Relaxed structures: Ga2InAlP4

The Al and Ga atoms of Ga2InAlP4 were arranged in different patterns on the sites that they share. All patterns used one cell of 16 atoms with 6 of these sites, and the atoms and the lattice relaxed.

Ga2InAlP4 (P3m1), P3m1 order with 40% unlike pairs, relaxed in PBEsol (VASP):
{"group": "P3m1", "cell": {"a": 3.915, "c": 12.931}, "sites": [["Al", "1b", "1/3", "2/3", 0.0011], ["Ga", "1c", "2/3", "1/3", 0.2442], ["Ga", "1c", "2/3", "1/3", 0.7588], ["In", "1b", "1/3", "2/3", 0.5033], ["P", "1b", "1/3", "2/3", 0.1849], ["P", "1b", "1/3", "2/3", 0.6996], ["P", "1c", "2/3", "1/3", 0.426], ["P", "1c", "2/3", "1/3", 0.942]]}

Ga2InAlP4 (P3m1), P3m1 order with 30% unlike pairs, relaxed in PBEsol (VASP):
{"group": "P3m1", "cell": {"a": 3.914, "c": 25.865}, "sites": [["Al", "1b", "1/3", "2/3", 0.4994], ["Al", "1c", "2/3", "1/3", 0.8784], ["Ga", "1b", "1/3", "2/3", 0.9993], ["Ga", "1c", "2/3", "1/3", 0.1206], ["Ga", "1c", "2/3", "1/3", 0.3778], ["Ga", "1c", "2/3", "1/3", 0.6205], ["In", "1b", "1/3", "2/3", 0.2482], ["In", "1b", "1/3", "2/3", 0.7482], ["P", "1b", "1/3", "2/3", 0.1501], ["P", "1b", "1/3", "2/3", 0.4075], ["P", "1b", "1/3", "2/3", 0.6501], ["P", "1b", "1/3", "2/3", 0.9078], ["P", "1c", "2/3", "1/3", 0.0291], ["P", "1c", "2/3", "1/3", 0.2869], ["P", "1c", "2/3", "1/3", 0.5289], ["P", "1c", "2/3", "1/3", 0.7872]]}

Ga2InAlP4 (P3m1), P3m1 order with 20% unlike pairs, relaxed in PBEsol (VASP):
{"group": "P3m1", "cell": {"a": 3.915, "c": 12.925}, "sites": [["Al", "1c", "2/3", "1/3", 0.7583], ["Ga", "1b", "1/3", "2/3", 0.0019], ["Ga", "1c", "2/3", "1/3", 0.2439], ["In", "1b", "1/3", "2/3", 0.5032], ["P", "1b", "1/3", "2/3", 0.1851], ["P", "1b", "1/3", "2/3", 0.6996], ["P", "1c", "2/3", "1/3", 0.4258], ["P", "1c", "2/3", "1/3", 0.9422]]}

Ga2InAlP4 (P3m1), P3m1 order with 10% unlike pairs, relaxed in PBEsol (VASP):
{"group": "P3m1", "cell": {"a": 3.915, "c": 25.854}, "sites": [["Al", "1b", "1/3", "2/3", 0.4993], ["Al", "1c", "2/3", "1/3", 0.6209], ["Ga", "1b", "1/3", "2/3", 0.9992], ["Ga", "1c", "2/3", "1/3", 0.1205], ["Ga", "1c", "2/3", "1/3", 0.3777], ["Ga", "1c", "2/3", "1/3", 0.8782], ["In", "1b", "1/3", "2/3", 0.2482], ["In", "1b", "1/3", "2/3", 0.7486], ["P", "1b", "1/3", "2/3", 0.15], ["P", "1b", "1/3", "2/3", 0.4074], ["P", "1b", "1/3", "2/3", 0.6504], ["P", "1b", "1/3", "2/3", 0.9076], ["P", "1c", "2/3", "1/3", 0.0289], ["P", "1c", "2/3", "1/3", 0.2868], ["P", "1c", "2/3", "1/3", 0.529], ["P", "1c", "2/3", "1/3", 0.7873]]}
